Sr3Mg2Ag2Bi4 (P-3m1)

This crystal was built from Sr3Mg2Cu2As4 (P-3m1) by replacing Cu by Ag, then replacing As by Bi.

Structure relaxed by r2SCAN in the program VASP. Also run on that structure: TASK (VASP). Relaxed separately: PBEsol (VASP) and the machine-learned potential PET-MAD-S 1.6.

Computing times, on virtual CPUs of a shared Intel Xeon server
Method | k-points | One run
r2SCAN (VASP) | 6×6×2 | 4.1 min on 2 CPUs
PBEsol (VASP) | 6×6×2 | 3.2 min on 1 CPU
rSCAN (VASP) | 6×6×2 | 6.8 min on 2 CPUs
TASK (VASP) | 6×6×2 | 3.4 min on 2 CPUs
PET-MAD-S 1.6 | n/a | under 1 s on 1 CPU
One run is the wall time to compute the 11-atom cell from scratch, at fixed geometry with those k-points, plus any analysis of its bands, orbitals and charges, which differs between methods.

Spin-orbit coupling is left out of the properties listed below, though the crystal holds Bi. TASK is a meta-GGA for band gaps, whose exchange depends strongly on the kinetic energy density, with LDA correlation.

The crystal is trigonal (P-3m1). Its primitive cell in extended XYZ format, in Å:
11
Lattice="4.8699 0 0 -2.435 4.2175 0 0 0 16.7053" pbc="T T T"
Mg 0 2.812 7.345
Mg 2.435 1.406 9.36
Ag 0 2.812 14.466
Ag 2.435 1.406 2.239
Bi 0 2.812 2.176
Bi 2.435 1.406 14.529
Bi 0 2.812 10.303
Bi 2.435 1.406 6.402
Sr 0 0 0
Sr 0 0 4.388
Sr 0 0 12.317

At 0 K, PBEsol finds no imaginary vibration at the zone centre.

Band gap (eV): r2SCAN gives 0.00, PBEsol gives 0.00, TASK gives 0.21
Formation energy (eV/atom): r2SCAN gives −0.735, PBEsol gives −0.615, PET-MAD-S 1.6 gives −0.743
Volume per atom (Å³): r2SCAN gives 31.19, PBEsol gives 30.19, PET-MAD-S 1.6 gives 31.27
Bulk modulus (GPa): r2SCAN gives 40, PBEsol gives 40, PET-MAD-S 1.6 gives 37
Shear modulus (GPa): r2SCAN gives 25, PBEsol gives 24, PET-MAD-S 1.6 gives 24
Debye temperature from elasticity (K): r2SCAN gives 204, PBEsol gives 198, PET-MAD-S 1.6 gives 199
Highest TO phonon at Γ (cm⁻¹): PBEsol gives 226, PET-MAD-S 1.6 gives 229

It has no band gap in r2SCAN. The hybrid TPSSh in the program VASP has no result, as it failed a test of convergence.